Relaxed structures: CoCuGe2

The amount of Pd in CoCuGe2 was varied, by putting it in place of one Co atom in cells of 32 and 16 atoms. In each cell the atoms and the lattice relaxed.

Pd substituting for Co in CoCuGe2 (Pmn21), 12.5% Pd, relaxed in PBEsol:
32
Lattice="0 5.3531 5.829 0 -5.3514 5.8273 7.0297 -5.3523 -0.0008" pbc="T T T"
Ge 3.509 -3.062 0.553
Cu 1.757 -1.406 1.103
Co 5.292 -4.022 1.805
Ge 6.951 -5.695 2.451
Ge 5.288 -2.319 3.428
Ge 1.757 -2.261 3.453
Cu 3.504 -3.925 3.974
Cu 0.007 1.416 4.025
Co 3.573 -6.699 4.741
Co 6.997 -6.659 4.711
Co 3.548 -1.307 4.712
Co 6.971 -1.346 4.742
Ge 1.757 -5.148 5.209
Ge 5.258 -5.046 5.318
Ge 1.757 0.275 5.326
Ge 5.286 0.307 5.319
Ge 6.964 -8.379 6.287
Ge 3.581 -3.027 6.288
Ge 0.006 2.291 6.382
Cu 5.272 -6.766 6.897
Cu 1.757 -1.414 6.922
Cu 5.273 -1.414 6.898
Co 5.252 -4.021 7.633
Pd 1.757 -4.022 7.651
Co 1.757 1.339 7.654
Ge 7.022 -5.636 8.217
Ge 3.522 -0.284 8.218
Ge 3.593 -5.694 8.279
Ge 5.256 -2.318 9.256
Ge 1.757 -2.211 9.377
Cu 0.011 1.428 9.803
Cu 3.508 -3.935 9.852

Pd substituting for Co in CoCuGe2 (Pmn21), 25% Pd, relaxed in PBEsol:
16
Lattice="-3.5307 5.3634 0.004 -3.5307 -5.3634 -0.004 3.5307 0.0043 5.8925" pbc="T T T"
Ge -3.599 -3.014 0.483
Ge -3.463 2.35 0.487
Cu -5.296 -1.374 1.138
Cu -1.765 -1.434 1.069
Co -1.765 1.35 1.804
Pd -1.765 -4.03 1.851
Ge -3.444 -0.344 2.469
Ge -0.086 -0.344 2.469
Ge -1.765 3.036 3.438
Ge -1.765 -2.239 3.62
Cu -3.519 1.418 4.055
Cu -0.012 1.418 4.055
Co 0.098 -1.321 4.758
Co -0.098 4.043 4.762
Ge -1.765 0.201 5.285
Ge 1.765 0.319 5.397
